Relaxed structures: GaSb

In GaSb, one Ga atom in 16 was replaced by Be, C or W. All runs used one cell of 32 atoms, in which the atoms and the lattice relaxed.

Be substituting for Ga in GaSb (F-43m), 1 in 16, relaxed in r2SCAN:
{"group": "I-43m", "cell": {"a": 12.189}, "sites": [["Be", "2a", 0, 0, 0], ["Ga", "6b", 0, 0, 0.5], ["Ga", "24g", 0.0023, 0.2473, 0.7527], ["Sb", "8c", 0.1171, 0.1171, 0.8829], ["Sb", "24g", 0.1255, 0.3742, 0.6258]]}

Be substituting for Ga in GaSb (F-43m), 1 in 16, relaxed in PBEsol:
{"group": "I-43m", "cell": {"a": 12.14}, "sites": [["Be", "2a", 0, 0, 0], ["Ga", "6b", 0, 0, 0.5], ["Ga", "24g", 0.0024, 0.2471, 0.7529], ["Sb", "8c", 0.1164, 0.1164, 0.8836], ["Sb", "24g", 0.1255, 0.3741, 0.6259]]}

Be substituting for Ga in GaSb (F-43m), 1 in 16, relaxed in r2SCAN+rVV10:
{"group": "I-43m", "cell": {"a": 12.134}, "sites": [["Be", "2a", 0, 0, 0], ["Ga", "6b", 0, 0, 0.5], ["Ga", "24g", 0.0023, 0.2473, 0.7527], ["Sb", "8c", 0.117, 0.117, 0.883], ["Sb", "24g", 0.1255, 0.3742, 0.6258]]}

C substituting for Ga in GaSb (F-43m), 1 in 16, relaxed in r2SCAN:
{"group": "I-43m", "cell": {"a": 12.159}, "sites": [["C", "2a", 0, 0, 0], ["Ga", "6b", 0, 0, 0.5], ["Ga", "24g", 0.0021, 0.2449, 0.2449], ["Sb", "8c", 0.1106, 0.1106, 0.8894], ["Sb", "24g", 0.1237, 0.3722, 0.6278]]}

C substituting for Ga in GaSb (F-43m), 1 in 16, relaxed in PBEsol:
{"group": "I-43m", "cell": {"a": 12.114}, "sites": [["C", "2a", 0, 0, 0], ["Ga", "6b", 0, 0, 0.5], ["Ga", "24g", 0.0024, 0.2445, 0.2445], ["Sb", "8c", 0.1097, 0.1097, 0.8903], ["Sb", "24g", 0.1234, 0.3719, 0.6281]]}

C substituting for Ga in GaSb (F-43m), 1 in 16, relaxed in r2SCAN+rVV10:
{"group": "I-43m", "cell": {"a": 12.102}, "sites": [["C", "2a", 0, 0, 0], ["Ga", "6b", 0, 0, 0.5], ["Ga", "24g", 0.002, 0.2448, 0.2448], ["Sb", "8c", 0.1106, 0.1106, 0.8894], ["Sb", "24g", 0.1237, 0.3721, 0.6279]]}

W substituting for Ga in GaSb (F-43m), 1 in 16, spin-polarized, relaxed in r2SCAN:
{"group": "I-43m", "cell": {"a": 12.277}, "sites": [["Ga", "6b", 0, 0, 0.5], ["Ga", "24g", 0.0005, 0.2506, 0.2506], ["Sb", "8c", 0.1239, 0.1239, 0.8761], ["Sb", "24g", 0.1248, 0.3751, 0.6249], ["W", "2a", 0, 0, 0]]}

W substituting for Ga in GaSb (F-43m), 1 in 16, spin-polarized, relaxed in PBEsol:
{"group": "I-43m", "cell": {"a": 12.23}, "sites": [["Ga", "6b", 0, 0, 0.5], ["Ga", "24g", 0.0005, 0.2505, 0.2505], ["Sb", "8c", 0.1232, 0.1232, 0.8768], ["Sb", "24g", 0.1248, 0.3751, 0.6249], ["W", "2a", 0, 0, 0]]}

W substituting for Ga in GaSb (F-43m), 1 in 16, spin-polarized, relaxed in r2SCAN+rVV10:
{"group": "I-43m", "cell": {"a": 12.22}, "sites": [["Ga", "6b", 0, 0, 0.5], ["Ga", "24g", 0.0004, 0.2506, 0.2506], ["Sb", "8c", 0.1241, 0.1241, 0.8759], ["Sb", "24g", 0.1248, 0.1248, 0.3751], ["W", "2a", 0, 0, 0]]}
